Relaxed structures: Ti8Si5Ge3

Biaxial strain was applied to Ti8Si5Ge3 in the (001) plane. Positive strain is tensile. Indices refer to the conventional cell of the ordered crystal (P2/m). The atoms and the rest of the lattice relaxed, so that the only stress is the imposed one.

Ti8Si5Ge3 (P2/m), +1.5% biaxial strain in the (001) plane, relaxed in PBEsol:
{"group": "P2/m", "cell": {"a": 4.391, "b": 3.67, "c": 14.889, "beta": 95.22}, "sites": [["Ge", "1a", 0, 0, 0], ["Ge", "2n", 0.4986, 0.5, 0.7491], ["Si", "1c", 0, 0, 0.5], ["Si", "1e", 0.5, 0.5, 0], ["Si", "1h", 0.5, 0.5, 0.5], ["Si", "2m", 0.0016, 0, 0.7486], ["Ti", "2m", 0.4979, 0, 0.3785], ["Ti", "2m", 0.499, 0, 0.8764], ["Ti", "2n", 0.0008, 0.5, 0.6234], ["Ti", "2n", 0.0009, 0.5, 0.873]]}

Ti8Si5Ge3 (P2/m), +3% biaxial strain in the (001) plane, relaxed in PBEsol:
{"group": "P2/m", "cell": {"a": 4.455, "b": 3.724, "c": 14.669, "beta": 96.1}, "sites": [["Ge", "1a", 0, 0, 0], ["Ge", "2n", 0.4965, 0.5, 0.7493], ["Si", "1c", 0, 0, 0.5], ["Si", "1e", 0.5, 0.5, 0], ["Si", "1h", 0.5, 0.5, 0.5], ["Si", "2m", 0.0032, 0, 0.7484], ["Ti", "2m", 0.4976, 0, 0.3782], ["Ti", "2m", 0.4978, 0, 0.8765], ["Ti", "2n", 0.0004, 0.5, 0.1271], ["Ti", "2n", 0.0007, 0.5, 0.623]]}

Ti8Si5Ge3 (P2/m), +4.5% biaxial strain in the (001) plane, relaxed in PBEsol (doubtful):
{"group": "P2/m", "cell": {"a": 4.521, "b": 3.779, "c": 14.437, "beta": 97.02}, "sites": [["Ge", "1a", 0, 0, 0], ["Ge", "2n", 0.4826, 0.5, 0.7511], ["Si", "1c", 0, 0, 0.5], ["Si", "1e", 0.5, 0.5, 0], ["Si", "1h", 0.5, 0.5, 0.5], ["Si", "2m", 0.0222, 0, 0.7459], ["Ti", "2m", 0.4936, 0, 0.8788], ["Ti", "2m", 0.4938, 0, 0.3758], ["Ti", "2n", 0.0019, 0.5, 0.6206], ["Ti", "2n", 0.0063, 0.5, 0.1294]]}

Ti8Si5Ge3 (P2/m), +4.5% biaxial strain in the (001) plane, other dimensions held, relaxed in PBEsol:
{"group": "P2/m", "cell": {"a": 4.52, "b": 3.779, "c": 15.107, "beta": 94.59}, "sites": [["Ge", "1a", 0, 0, 0], ["Ge", "2n", 0.4972, 0.5, 0.7491], ["Si", "1c", 0, 0, 0.5], ["Si", "1e", 0.5, 0.5, 0], ["Si", "1h", 0.5, 0.5, 0.5], ["Si", "2m", 0.0007, 0, 0.7486], ["Ti", "2m", 0.4973, 0, 0.3789], ["Ti", "2m", 0.4979, 0, 0.8765], ["Ti", "2n", 0.0004, 0.5, 0.127], ["Ti", "2n", 0.0015, 0.5, 0.6231]]}
